Cubic VPd3Se4 from first principles

VPd3Se4 was derived from VNi3Se4 (P-43m) by replacing Ni by Pd.

Our DFT code relaxed the cell in PBEsol, with our DFT code's soft PAW datasets, plane waves to 420 eV, Gaussian smearing of 0.1 eV. A copy was also relaxed with the hybrid HSE06 (our DFT code), the machine-learned potential PET-OMat-S and r2SCAN (our DFT code).

Computing times, on virtual CPUs of a shared AMD EPYC server
Method | k-points | One run
PBEsol (our DFT code) | 7×7×7 | 32 s on 1 CPU
r2SCAN (our DFT code) | 7×7×7 | 32 s on 1 CPU
mBEEF (VASP) | 7×7×7 | not given
HSE06 (our DFT code) | 6×6×6 | 47 s on 8 CPUs
HSE06 (VASP) | 6×6×6 | not given
PET-OMat-S | n/a | under 1 s on 1 CPU
PBEsol+DMFT (w2dynamics) | 6×6×6 | not given
One run is the wall time to compute the 8-atom cell from scratch, at fixed geometry with those k-points, plus any analysis of its bands, orbitals and charges, which differs between methods. HSE06 (VASP) takes its exact exchange from every second k-point along each axis. DMFT's k-points and times are for primitive cells, which can have fewer atoms, and one run covers its bands and all the iterations of its loop.

HSE06 tends to make a metal's bands too wide and its moments too large, so a GGA is often nearer to measurement. The density of states is a broadened average over interpolated bands, and can be 20% or more from the value at the Fermi level itself.

The crystal is cubic (P-43m). Its primitive cell in extended XYZ format, in Å:
8
Lattice="0 -4.068 4.068 0 4.068 4.068 -5.7531 0 0" pbc="T T T"
V -2.877 0 4.068
Pd -2.877 2.034 2.034
Pd -2.877 -2.034 2.034
Pd 0 0 4.068
Se -1.512 0 2.138
Se -4.241 1.93 4.068
Se -1.512 0 5.998
Se -4.241 -1.93 4.068

Property | Method and value
Formation energy (eV/atom) | PBEsol gives −0.404, HSE06 gives −0.526, PET-OMat-S gives −0.476, r2SCAN gives −0.473
Volume per atom (Å³) | PBEsol gives 23.80, HSE06 gives 25.46, PET-OMat-S gives 25.79, r2SCAN gives 24.87
Bulk modulus (GPa) | PET-OMat-S gives 32
Density of states at E_F (states/eV per atom) | PBEsol gives 1.08, HSE06 gives 0.83, r2SCAN gives 1.04
Highest phonon at Γ (cm⁻¹) | PBEsol gives 318, HSE06 gives 355, PET-OMat-S gives 324, r2SCAN gives 326

It has no band gap in PBEsol, and the states at the Fermi level are mainly Se p and Pd d. It has none in HSE06 either. Dynamical mean-field theory (PBEsol+DMFT in w2dynamics; U = 5.1 eV and J = 0.7 eV on Pd d; U = 4.9 eV and J = 0.64 eV on V d; a static U of 3 eV on Se p) describes the paramagnet at 600 K. Such results depend on U and J, and some true Mott insulators stay metals. The paramagnet is a Fermi liquid. It has a mass enhancement of 1.1 and no large unscreened d moment.

At 0 K, PBEsol finds almost no stiffness against one strain.